Cubic TiIrRhCu from first principles

This crystal was derived from TiIrPdCu (F-43m) by replacing Pd by Rh.

Structure relaxed by r2SCAN in our DFT code. Also run on that structure: RPA@r2SCAN (VASP). Relaxed separately: the hybrid HSE06 (our DFT code) and PBEsol (our DFT code).

Computing times, on virtual CPUs of a shared AMD EPYC server
Method | k-points | One run
r2SCAN (our DFT code) | 11×11×11 | 30 s on 1 CPU
r2SCAN (GPAW) | 11×11×11 | not given
PBEsol (our DFT code) | 11×11×11 | 21 s on 1 CPU
r2SCAN+SOC (our DFT code) | 11×11×11 | 69 s on 1 CPU
rMS-RPBEl (VASP) | 11×11×11 | not given
HSE12s (our DFT code) | 9×9×9 | 43 s on 4 CPUs
HSE06 (our DFT code) | 9×9×9 | 32 s on 4 CPUs
RPA@r2SCAN (VASP) | n/a | not given
One run is the wall time to compute the 4-atom cell from scratch, at fixed geometry with those k-points, plus any analysis of its bands, orbitals and charges, which differs between methods. The RPA's time for a cell covers about twenty starts of its program, on the primitive cell and several k-meshes, which count as one run.

A machine-learned potential finds that this structure, once disturbed, distorts and gains at least 9 meV per atom. The RPA's numerical error is about 5 meV per atom in a crystal with a clear gap and 15 in one without, or at times three times that, so it doesn't resolve smaller differences. The Fermi velocity is from interpolated bands, which at times puts it 10 to 20% too low. HSE06 tends to make a metal's bands too wide and its moments too large, so a GGA is often nearer to measurement. The density of states is a broadened average over interpolated bands, and can be 20% or more from the value at the Fermi level itself.

The crystal is cubic, F-43m (No. 216), with a = 6.027 Å. Its sites are Ti 4a (0, 0, 0); Cu 4b (0, 0, 1/2); Rh 4d (1/4, 1/4, 3/4); Ir 4c (1/4, 1/4, 1/4).

At 0 K, PBEsol finds no imaginary vibration at the zone centre.

Property | r2SCAN | HSE06 | PBEsol | RPA@r2SCAN
Formation energy (eV/atom) | −0.549 | −0.639 | −0.476 | −0.503
Volume per atom (Å³) | 13.69 | 13.62 | 13.48 | n/a
Bulk modulus (GPa) | n/a | n/a | 239 | n/a
Density of states at E_F (states/eV per atom) | 0.97 | 0.46 | 1.14 | n/a
Shear modulus (GPa) | n/a | n/a | 64 | n/a
Highest phonon at Γ (cm⁻¹) | n/a | 223 | 220 | n/a
Mean Fermi velocity (10⁵ m/s) | 2.9 | 6.0 | 2.5 | n/a

It has no band gap in r2SCAN. It has none in HSE12s or HSE06 either. Local-orbital vdW-DF2 in the program SIESTA disagrees on the volume per atom, giving 15.12 Å³.